Relaxed structures: Cd2OS

Films of Cd2OS with (010) faces were cut to different thicknesses. Each has the bulk's composition, and bare surfaces. Indices refer to the conventional cell of the ordered crystal (Cm). The in-plane lattice was held at the bulk's, and all atoms relaxed.

Cd2OS (Cm), relaxed in r2SCAN+D3(BJ):
{"group": "Cm", "cell": {"a": 12.859, "b": 3.893, "c": 6.491, "beta": 103.44}, "sites": [["Cd", "2a", 0.0072, 0, 0.0248], ["Cd", "2a", 0.2168, 0, 0.7071], ["Cd", "2a", 0.2409, 0.5, 0.1542], ["Cd", "2a", 0.4515, 0, 0.4344], ["O", "2a", 0.1768, 0, 0.0155], ["O", "2a", 0.4133, 0.5, 0.2698], ["S", "2a", 0.1524, 0.5, 0.4682], ["S", "2a", 0.4194, 0, 0.7998]]}

The (010) surface of Cd2OS (Cm), 3.9 Å film, relaxed in HSE06:
16
Lattice="6.6339 0.0376 0 -2.646 12.5765 0 0 0 14.9323" pbc="T T F"
S 2.513 11.088 5.673
S 2.836 2.232 5.846
Cd 0.561 12.418 6.323
Cd 0.912 3.22 6.99
Cd 3.93 12.523 7.141
O 4.768 8.173 7.238
Cd 2.947 9.192 7.167
O 0.431 5.204 7.405
O -0.892 11.493 7.527
O 6.091 1.884 7.694
Cd 4.27 2.904 7.765
Cd 5.253 6.235 7.791
Cd -0.411 9.509 7.942
Cd 1.884 6.13 8.609
S 1.513 8.52 9.086
S 3.836 4.8 9.259

The (010) surface of Cd2OS (Cm), 3.9 Å film, relaxed in PBEsol:
16
Lattice="6.5459 0.0001 0 -2.6813 12.5072 0 0 0 14.9323" pbc="T T F"
S 2.403 11.004 5.706
S 2.789 2.176 5.824
Cd 0.483 12.334 6.411
Cd 0.904 3.182 6.985
O 4.676 8.095 7.138
Cd 2.859 9.129 7.201
Cd 3.786 12.417 7.192
O 0.387 5.178 7.282
Cd 4.2 2.876 7.731
Cd 5.127 6.163 7.741
O -0.954 11.432 7.651
O 6.017 1.841 7.794
Cd -0.437 9.436 7.947
Cd 1.824 6.081 8.522
S 1.448 8.43 9.108
S 3.744 4.75 9.226

The (010) surface of Cd2OS (Cm), 3.9 Å film, relaxed in r2SCAN:
16
Lattice="6.5616 -0.0377 0 -2.7599 12.584 0 0 0 14.9323" pbc="T T F"
S 2.336 11.033 5.664
S 2.79 2.19 5.815
Cd 0.415 12.398 6.352
Cd 0.891 3.203 6.977
O 4.626 8.097 7.18
Cd 2.821 9.156 7.168
Cd 3.733 12.456 7.173
O 0.353 5.188 7.341
O -1.027 11.48 7.591
O 6.006 1.805 7.752
Cd 4.201 2.864 7.764
Cd 5.113 6.164 7.759
Cd -0.489 9.495 7.955
Cd 1.795 6.106 8.581
S 1.41 8.482 9.118
S 3.716 4.741 9.269

The (010) surface of Cd2OS (Cm), 3.9 Å film, relaxed in r2SCAN+D3(BJ):
16
Lattice="6.4875 -0.0908 0 -2.8309 12.5459 0 0 0 14.9323" pbc="T T F"
S 2.211 10.969 5.642
S 2.767 2.169 5.808
Cd 0.298 12.337 6.346
Cd 0.864 3.177 6.961
O 4.513 8.015 7.124
Cd 2.717 9.086 7.128
Cd 3.573 12.358 7.215
O 0.3 5.158 7.306
O -1.115 11.431 7.627
Cd 4.988 6.085 7.717
O 5.929 1.742 7.808
Cd 4.132 2.813 7.804
Cd -0.551 9.45 7.971
Cd 1.714 6.064 8.587
S 1.351 8.442 9.125
S 3.627 4.696 9.29

The (010) surface of Cd2OS (Cm), 5.8 Å film, relaxed in HSE06:
24
Lattice="6.6339 0.0376 0 -2.646 12.5765 0 0 0 16.8643" pbc="T T F"
S 2.795 2.031 6.238
S 2.745 11.637 6.205
O -1.652 8.359 6.65
O 0.439 5.088 6.692
Cd -1.208 6.336 6.698
Cd 3.104 9.28 6.662
Cd 0.628 3.013 6.809
Cd 0.429 12.245 6.794
O 6.148 2.056 8.432
Cd 4.01 2.662 8.432
S 3.968 5.176 8.432
Cd 1.581 5.774 8.432
S 1.585 8.314 8.432
Cd -0.732 9.261 8.432
O -0.781 11.472 8.432
Cd 3.779 12.438 8.432
Cd 0.628 3.013 10.055
Cd 0.429 12.245 10.071
O 0.439 5.088 10.172
Cd -1.208 6.336 10.166
O -1.652 8.359 10.215
Cd 3.104 9.28 10.202
S 2.795 2.031 10.627
S 2.745 11.637 10.659

The (010) surface of Cd2OS (Cm), 5.8 Å film, relaxed in PBEsol:
24
Lattice="6.5459 0.0001 0 -2.6813 12.5072 0 0 0 16.8643" pbc="T T F"
S 2.732 2.001 6.224
S 2.645 11.553 6.193
O -1.645 8.335 6.609
O 0.431 5.059 6.653
Cd -1.207 6.318 6.734
Cd 3.027 9.224 6.702
Cd 0.595 2.986 6.842
Cd 0.359 12.172 6.822
O 6.011 1.984 8.432
Cd 3.884 2.592 8.432
S 3.899 5.094 8.432
Cd 1.535 5.704 8.432
S 1.519 8.223 8.432
Cd -0.765 9.196 8.432
O -0.868 11.39 8.432
Cd 3.614 12.306 8.432
Cd 0.595 2.986 10.022
Cd 0.359 12.172 10.042
Cd -1.207 6.318 10.13
O 0.431 5.059 10.211
Cd 3.027 9.224 10.162
O -1.645 8.335 10.256
S 2.732 2.001 10.64
S 2.645 11.553 10.672

The (010) surface of Cd2OS (Cm), 5.8 Å film, relaxed in r2SCAN:
24
Lattice="6.5616 -0.0377 0 -2.7599 12.584 0 0 0 16.8643" pbc="T T F"
S 2.714 1.986 6.216
S 2.593 11.597 6.179
O -1.704 8.382 6.608
O 0.393 5.075 6.653
Cd -1.226 6.365 6.689
Cd 2.982 9.246 6.659
Cd 0.556 2.994 6.804
Cd 0.282 12.212 6.786
O 6.015 1.967 8.432
Cd 3.888 2.596 8.432
S 3.89 5.114 8.432
Cd 1.509 5.716 8.432
S 1.474 8.26 8.432
Cd -0.826 9.25 8.432
O -0.927 11.451 8.432
Cd 3.586 12.368 8.432
Cd 0.556 2.994 10.06
Cd 0.282 12.212 10.078
O 0.393 5.075 10.211
Cd -1.226 6.365 10.175
Cd 2.982 9.246 10.205
O -1.704 8.382 10.256
S 2.714 1.986 10.648
S 2.593 11.597 10.686

The (010) surface of Cd2OS (Cm), 5.8 Å film, relaxed in r2SCAN+D3(BJ):
24
Lattice="6.4875 -0.0908 0 -2.8309 12.5459 0 0 0 16.8643" pbc="T T F"
S 2.67 1.953 6.202
S 2.477 11.533 6.161
O 0.352 5.048 6.629
O -1.738 8.365 6.579
Cd 2.881 9.186 6.637
Cd -1.259 6.348 6.662
Cd 0.516 2.968 6.785
Cd 0.167 12.143 6.773
O 5.923 1.907 8.432
Cd 3.805 2.55 8.432
S 3.811 5.064 8.432
Cd 1.435 5.669 8.432
S 1.401 8.208 8.432
Cd -0.892 9.197 8.432
O -1.021 11.393 8.432
Cd 3.432 12.276 8.432
Cd 0.516 2.968 10.079
Cd 0.167 12.143 10.091
O 0.352 5.048 10.235
Cd -1.259 6.348 10.202
Cd 2.881 9.186 10.228
O -1.738 8.365 10.285
S 2.67 1.953 10.662
S 2.477 11.533 10.703

The (010) surface of Cd2OS (Cm), 7.7 Å film, relaxed in HSE06:
32
Lattice="6.6339 0.0376 0 -2.646 12.5765 0 0 0 18.7963" pbc="T T F"
S 2.733 11.585 6.029
S 2.895 1.995 6.068
Cd 0.846 3.059 6.807
O 0.445 5.107 6.839
O -1.759 8.365 6.805
Cd 2.985 9.291 6.798
Cd 0.498 12.214 6.834
Cd -1.181 6.39 6.862
Cd 4.174 2.724 8.122
Cd 3.851 12.491 8.143
O -0.368 2.072 8.342
O -0.788 11.48 8.372
Cd 1.588 5.822 8.515
S 4.003 5.208 8.579
S 1.488 8.333 8.55
Cd -0.872 9.277 8.557
S 2.811 2.044 10.246
Cd 0.451 2.989 10.239
S 2.68 11.496 10.217
Cd 0.265 12.11 10.281
O 0.535 5.192 10.424
O -1.691 8.361 10.455
Cd 5.173 6.202 10.653
Cd 2.851 9.012 10.675
Cd 0.142 0.102 11.934
O -0.436 2.077 11.991
Cd 4.308 3.002 11.998
Cd 1.821 5.926 11.962
Cd -0.477 9.347 11.989
O -0.878 11.395 11.957
S 1.572 8.283 12.728
S 4.056 5.297 12.767

The (010) surface of Cd2OS (Cm), 7.7 Å film, relaxed in PBEsol:
32
Lattice="6.5459 0.0001 0 -2.6813 12.5072 0 0 0 18.7963" pbc="T T F"
S 2.636 11.497 6.03
S 2.832 1.948 6.055
Cd 0.83 3.037 6.837
O 0.427 5.083 6.785
O -1.756 8.35 6.761
Cd -1.186 6.378 6.899
Cd 2.899 9.236 6.856
Cd 0.44 12.137 6.886
Cd 4.076 2.667 8.104
Cd 3.709 12.374 8.147
O -0.393 2.049 8.355
O -0.857 11.404 8.402
Cd 1.54 5.762 8.498
S 3.927 5.133 8.577
S 1.412 8.253 8.571
Cd -0.918 9.215 8.566
S 2.753 2 10.225
Cd 0.423 2.962 10.23
S 2.586 11.386 10.219
Cd 0.199 12.016 10.298
O 0.484 5.151 10.394
O -1.733 8.302 10.442
Cd 5.05 6.121 10.65
Cd 2.735 8.921 10.692
Cd 0.154 0.124 11.897
Cd 4.239 2.982 11.94
Cd 1.781 5.884 11.91
O -0.415 2.096 12.035
Cd -0.511 9.291 11.96
O -0.913 11.336 12.011
S 1.491 8.202 12.741
S 3.977 5.244 12.767

The (010) surface of Cd2OS (Cm), 7.7 Å film, relaxed in r2SCAN:
32
Lattice="6.5616 -0.0377 0 -2.7599 12.584 0 0 0 18.7963" pbc="T T F"
S 2.822 1.936 6.038
S 2.595 11.543 5.99
Cd 0.797 3.047 6.78
O 0.39 5.096 6.792
Cd -1.199 6.429 6.848
O -1.823 8.392 6.762
Cd 2.849 9.255 6.795
Cd 0.371 12.168 6.828
Cd 4.069 2.665 8.108
Cd 3.676 12.434 8.13
O -0.408 2.07 8.335
O -0.917 11.463 8.377
Cd 1.51 5.771 8.51
S 1.353 8.284 8.544
S 3.918 5.151 8.577
Cd -0.997 9.269 8.572
Cd 0.383 2.977 10.224
S 2.538 11.443 10.22
S 2.733 1.992 10.252
Cd 0.13 12.063 10.286
O 0.463 5.171 10.419
O -1.788 8.362 10.461
Cd 5.056 6.142 10.666
Cd 2.689 8.957 10.688
Cd 0.181 0.137 11.948
O -0.443 2.1 12.035
Cd 4.228 2.963 12.001
Cd 1.751 5.876 11.968
Cd -0.583 9.339 12.016
O -0.99 11.388 12.005
S 3.974 5.251 12.806
S 1.442 8.228 12.759

The (010) surface of Cd2OS (Cm), 7.7 Å film, relaxed in r2SCAN+D3(BJ):
32
Lattice="6.4875 -0.0908 0 -2.8309 12.5459 0 0 0 18.7963" pbc="T T F"
S 2.777 1.899 6.023
S 2.485 11.476 5.969
O -1.86 8.376 6.726
Cd 0.76 3.026 6.753
O 0.348 5.071 6.758
Cd -1.229 6.417 6.815
Cd 2.741 9.191 6.77
Cd 0.266 12.096 6.812
Cd 3.989 2.621 8.109
Cd 3.531 12.347 8.128
O -0.422 2.066 8.331
O -1.003 11.408 8.377
Cd 1.437 5.721 8.507
S 1.268 8.228 8.538
S 3.837 5.102 8.571
Cd -1.071 9.219 8.57
Cd 0.345 2.946 10.226
S 2.422 11.375 10.225
S 2.684 1.955 10.259
Cd 0.021 11.994 10.289
O 0.412 5.135 10.419
O -1.838 8.339 10.465
Cd 4.947 6.074 10.668
Cd 2.574 8.894 10.688
Cd 0.187 0.144 11.981
Cd 4.157 2.918 12.026
Cd 1.682 5.823 11.984
Cd -0.655 9.299 12.044
O -1.068 11.344 12.039
O -0.444 2.103 12.07
S 3.901 5.203 12.828
S 1.361 8.172 12.773

The (010) surface of Cd2OS (Cm), 9.7 Å film, relaxed in HSE06:
40
Lattice="6.6339 0.0376 0 -2.646 12.5765 0 0 0 20.7282" pbc="T T F"
S 2.759 11.665 6.115
S 2.827 1.966 6.163
Cd -1.073 6.436 6.701
O -1.636 8.419 6.7
Cd 3.112 9.324 6.654
O 0.493 5.102 6.793
Cd 0.771 3.04 6.89
Cd 0.498 12.214 6.923
Cd 4.105 2.722 8.225
S 4.013 5.24 8.33
S 1.55 8.308 8.328
Cd 3.844 12.503 8.27
O -0.424 2.075 8.457
Cd 1.596 5.77 8.539
Cd -0.778 9.268 8.517
O -0.783 11.477 8.481
S 2.794 2.081 10.364
Cd 0.351 2.925 10.364
O 0.516 5.142 10.364
Cd 5.171 6.192 10.364
O -1.657 8.393 10.364
Cd 2.871 9.031 10.364
S 2.683 11.573 10.364
Cd 0.185 12.15 10.364
Cd 1.596 5.77 12.189
Cd -0.778 9.268 12.211
O -0.783 11.477 12.247
O -0.424 2.075 12.271
S 4.013 5.24 12.399
S 1.55 8.308 12.4
Cd 4.105 2.722 12.503
Cd 3.844 12.503 12.458
Cd 0.771 3.04 13.838
Cd 0.498 12.214 13.805
O 0.493 5.102 13.935
Cd -1.073 6.436 14.028
O -1.636 8.419 14.028
Cd 3.112 9.324 14.075
S 2.827 1.966 14.566
S 2.759 11.665 14.614

The (010) surface of Cd2OS (Cm), 9.7 Å film, relaxed in PBEsol:
40
Lattice="6.5459 0.0001 0 -2.6813 12.5072 0 0 0 20.7282" pbc="T T F"
S 2.658 11.581 6.11
S 2.761 1.926 6.159
Cd -1.055 6.433 6.743
O -1.619 8.41 6.662
Cd 3.037 9.271 6.709
O 0.495 5.081 6.756
Cd 0.747 3.021 6.928
Cd 0.435 12.137 6.965
Cd 3.998 2.667 8.223
S 3.948 5.17 8.321
S 1.478 8.222 8.333
Cd 3.696 12.386 8.271
O 6.088 2.051 8.468
Cd -0.816 9.207 8.533
O -0.86 11.4 8.497
Cd 1.555 5.706 8.551
S 2.727 2.058 10.364
Cd 0.307 2.89 10.364
O 0.475 5.095 10.364
Cd 5.05 6.105 10.364
O -1.688 8.329 10.364
Cd 2.763 8.95 10.364
S 2.573 11.47 10.364
Cd 0.11 12.077 10.364
Cd 1.555 5.706 12.177
Cd -0.816 9.207 12.196
O -0.86 11.4 12.231
O 6.088 2.051 12.26
S 3.948 5.17 12.407
S 1.478 8.222 12.395
Cd 3.998 2.667 12.505
Cd 3.696 12.386 12.457
Cd 0.747 3.021 13.8
Cd 0.435 12.137 13.764
O 0.495 5.081 13.973
Cd -1.055 6.433 13.985
Cd 3.037 9.271 14.019
O -1.619 8.41 14.066
S 2.761 1.926 14.569
S 2.658 11.581 14.618

The (010) surface of Cd2OS (Cm), 9.7 Å film, relaxed in r2SCAN:
40
Lattice="6.5616 -0.0377 0 -2.7599 12.584 0 0 0 20.7282" pbc="T T F"
S 2.745 1.906 6.129
S 2.618 11.626 6.073
O -1.681 8.453 6.644
Cd 2.992 9.292 6.643
O 0.453 5.095 6.738
Cd -1.072 6.481 6.676
Cd 0.712 3.029 6.864
Cd 0.366 12.168 6.907
Cd 3.994 2.663 8.204
S 3.933 5.187 8.301
S 1.427 8.254 8.308
Cd 3.667 12.449 8.254
O 6.089 2.036 8.446
Cd 1.521 5.711 8.537
Cd -0.884 9.259 8.517
O -0.918 11.459 8.476
S 2.707 2.047 10.364
Cd 0.264 2.905 10.364
O 0.444 5.117 10.364
Cd 5.044 6.124 10.364
O -1.745 8.39 10.364
Cd 2.716 8.977 10.364
S 2.525 11.52 10.364
Cd 0.038 12.123 10.364
Cd 1.521 5.711 12.192
Cd -0.884 9.259 12.212
O 6.089 2.036 12.282
O -0.918 11.459 12.252
S 3.933 5.187 12.428
S 1.427 8.254 12.42
Cd 3.994 2.663 12.524
Cd 3.667 12.449 12.474
Cd 0.366 12.168 13.821
Cd 0.712 3.029 13.865
O 0.453 5.095 13.99
Cd -1.072 6.481 14.052
O -1.681 8.453 14.084
Cd 2.992 9.292 14.085
S 2.745 1.906 14.599
S 2.618 11.626 14.655

The (010) surface of Cd2OS (Cm), 9.7 Å film, relaxed in r2SCAN+D3(BJ):
40
Lattice="6.4875 -0.0908 0 -2.8309 12.5459 0 0 0 20.7282" pbc="T T F"
S 2.697 1.867 6.11
S 2.509 11.561 6.052
Cd -1.098 6.471 6.645
O -1.713 8.441 6.609
Cd 2.889 9.23 6.622
O 0.414 5.071 6.704
Cd 0.673 3.008 6.831
Cd 0.261 12.095 6.888
Cd 3.913 2.617 8.201
Cd 3.526 12.364 8.249
S 3.851 5.135 8.29
S 1.344 8.195 8.302
O 5.999 1.98 8.437
Cd 1.448 5.66 8.532
Cd -0.953 9.212 8.512
O -1.005 11.405 8.472
S 2.653 2.012 10.364
Cd 0.222 2.878 10.364
O 0.391 5.083 10.364
Cd 4.931 6.053 10.364
O -1.794 8.364 10.364
Cd 2.604 8.915 10.364
S 2.406 11.449 10.364
Cd -0.066 12.057 10.364
Cd 1.448 5.66 12.197
Cd -0.953 9.212 12.217
O 5.999 1.98 12.292
O -1.005 11.405 12.256
S 3.851 5.135 12.438
S 1.344 8.195 12.427
Cd 3.913 2.617 12.527
Cd 3.526 12.364 12.479
Cd 0.261 12.095 13.841
Cd 0.673 3.008 13.897
O 0.414 5.071 14.025
Cd -1.098 6.471 14.083
O -1.713 8.441 14.119
Cd 2.889 9.23 14.106
S 2.697 1.867 14.618
S 2.509 11.561 14.676
